Trigonal CdHg3Sb4As4 from first principles

CdHg3Sb4As4 was built from HgSbAs (R3m) by replacing 25% of the Hg by Cd in an ordered pattern.

How was it computed?
PBEsol: plane-wave DFT (our DFT code), gave the structure
PET-OMat-S: machine-learned potential, relaxed for itself

Computing times, on virtual CPUs of a shared AMD EPYC server
Method | k-points | One run
PBEsol (our DFT code) | 5×5×5 | 83 s on 1 CPU
r2SCAN-L (VASP) | 5×5×5 | not given
HSE06 (VASP) | 6×6×6 | not given
PET-OMat-S | n/a | under 1 s on 1 CPU
One run is the wall time to compute the 12-atom cell from scratch, at fixed geometry with those k-points, plus any analysis of its bands, orbitals and charges, which differs between methods. HSE06 (VASP) takes its exact exchange from every second k-point along each axis.

The density of states is a broadened average over interpolated bands, and can be 20% or more from the value at the Fermi level itself.

Where are the atoms?
data_CdHg3Sb4As4
_symmetry_space_group_name_H-M 'R3m'
_symmetry_Int_Tables_number 160
_cell_length_a 7.752
_cell_length_b 7.752
_cell_length_c 17.295
_cell_angle_alpha 90
_cell_angle_beta 90
_cell_angle_gamma 120
loop_
_atom_site_label
_atom_site_fract_x
_atom_site_fract_y
_atom_site_fract_z
As1 0 0 0.7801
As2 0.1654 0.3307 0.1154
Sb1 0.3372 0.1686 0.2071
Sb2 0 0 0.5404
Cd1 0 0 0.0066
Hg1 0.002 0.501 0.0039

What is known of its stability?
At 0 K, PBEsol finds no imaginary vibration at the zone centre. In PBEsol it is unstable against its elements.

What does the calculation predict?
Method | Formation energy (eV/atom) | Volume per atom (Å³) | Bulk modulus (GPa) | Density of states within 0.4 eV of E_F (states/eV per atom)
PBEsol | 0.086 | 25.00 | n/a | 0.36
PET-OMat-S | 0.064 | 30.14 | 17 | n/a

It has no band gap in PBEsol. It has none in HSE06 either. r2SCAN in our DFT code has no result, as it relaxes the crystal to another structure. The hybrid HSE06 in our DFT code has no result, as it relaxes the crystal to another structure.